Orthorhombic TaWNb2P4 from first principles

TaWNb2P4 was derived from TaWMo2P4 (Fmm2; itself made from MoP by substitution) by replacing Mo by Nb.

Method
We optimised the atoms and lattice with plane-wave r2SCAN in our DFT code, keeping the symmetry. For comparison we relaxed it with PBEsol (our DFT code) and the machine-learned potential PET-OMat-S.

Computing times, on virtual CPUs of a shared AMD EPYC server
Method | k-points | One run
r2SCAN (our DFT code) | 10×10×10 | 2.3 min on 1 CPU
PBEsol (our DFT code) | 10×10×10 | 1.7 min on 1 CPU
MS0 (VASP) | 10×10×10 | not given
r2SCAN+SOC (our DFT code) | 10×10×10 | 96 s on 4 CPUs
HSE06 (our DFT code) | 8×8×8 | 64 s on 8 CPUs
PET-OMat-S | n/a | under 1 s on 1 CPU
PBEsol+DMFT (w2dynamics) | 8×8×8 | not given
One run is the wall time to compute the 8-atom cell from scratch, at fixed geometry with those k-points, plus any analysis of its bands, orbitals and charges, which differs between methods. DMFT's k-points and times are for primitive cells, which can have fewer atoms, and one run covers its bands and all the iterations of its loop.

The formation energy's elemental references include orthorhombic P. The resistivity is only the part that phonons cause in a perfect, ordered crystal, by the Boltzmann equation with harmonic phonons and no thermal expansion. In tests, half of 74 compounds measured 1.1 to 2 times r2SCAN's value, or 1.2 to 2.1 times PBEsol's, in part from their defects. A quarter measured more, carbides often several times as much, and a few about a third less than was computed. Spin-orbit coupling is left out, and can matter with Ta or W: in tests with Ta, W, Re, Ir and Pt, leaving it out put the resistivity 4 to 36% low. The mean over directions is the inverse of the mean conductivity, and is near a polycrystal's value.

Structure
The crystal is orthorhombic, Fmm2 (No. 42), with a = 6.551 Å, b = 6.608 Å, c = 11.469 Å. Its sites are P 8b (1/4, 1/4, 0.0820), 8d (0.253, 0, 0.3350); Nb 8c (0, 0.250, 0.2503); Ta 4a (0, 0, 0.4997); W 4a (0, 0, 0.9991).

Properties
Method | Formation energy (eV/atom) | Volume per atom (Å³) | Resistivity from phonons at 300 K (mean over directions), in μΩ cm | Bulk modulus (GPa)
r2SCAN | −0.928 | 15.52 | 20.2 | n/a
PBEsol | −0.951 | 15.18 | 17.9 | 217
PET-OMat-S | −0.826 | 15.68 | n/a | 195

It has no band gap in r2SCAN, and the states at the Fermi level are mainly Nb d and W d. It has none in HSE06 either. Dynamical mean-field theory (PBEsol+DMFT in w2dynamics; U = 3 eV and J = 0.48 eV on Nb d; a static U of 2 eV on P p) describes the paramagnet at 600 K. Such results depend on U and J, and some true Mott insulators stay metals. The paramagnet is a Fermi liquid. It has a mass enhancement of 1.0 and no large unscreened d moment.

Stability
At 0 K, r2SCAN finds no imaginary vibration in a supercell of 216 atoms.